Crystal record: Ga2In6SbAs7 (Amm2)

Ga2In6SbAs7 was built from GaAl3As4 (Pmm2; itself made from AlAs by substitution) by replacing Al by In, then replacing 12.5% of the As by Sb in an ordered pattern.

Method
We optimised the atoms and lattice with plane-wave PBEsol in VASP, keeping the symmetry. For comparison we relaxed it with the machine-learned potential PET-OMat-S+D3(BJ).

Computing times, on virtual CPUs of a shared server
Method | k-points | One run
PBEsol (VASP) | 4×4×3 | 3.9 min on 4 CPUs
PET-OMat-S+D3(BJ) | n/a | under 1 s on 1 CPU
One run is the wall time to compute the 16-atom cell from scratch, at fixed geometry with those k-points, plus any analysis of its bands, orbitals and charges, which differs between methods.

Structure
The crystal is orthorhombic, Amm2 (No. 38), with a = 8.529 Å, b = 8.545 Å, c = 12.096 Å. Its sites are In 4c (0.252, 0, 0.9953), 4c (0.242, 0, 0.5002), 4e (1/2, 0.249, 0.2473); Ga 4d (0, 0.261, 0.2568); Sb 2a (0, 0, 0.1394); As 2a (0, 0, 0.6390), 8f (0.241, 0.250, 0.3703), 2b (1/2, 0, 0.1211), 2b (1/2, 0, 0.6202). Ga has 3 As at 2.48 to 2.49 and 1 Sb at 2.64 Å.

Properties
Property | Method and value
Formation energy (eV/atom) | PBEsol gives −0.191, PET-OMat-S+D3(BJ) gives −0.165
Volume per atom (Å³) | PBEsol gives 27.55, PET-OMat-S+D3(BJ) gives 27.86
Bulk modulus (GPa) | PET-OMat-S+D3(BJ) gives 54

It has no band gap in PBEsol.

Stability
At 0 K, PET-OMat-S+D3(BJ) finds no imaginary vibration at the zone centre. Its PBEsol energy of mixing from GaIn3As4 and GaIn3Sb4 in the Pmm2 structure is +5 meV/atom.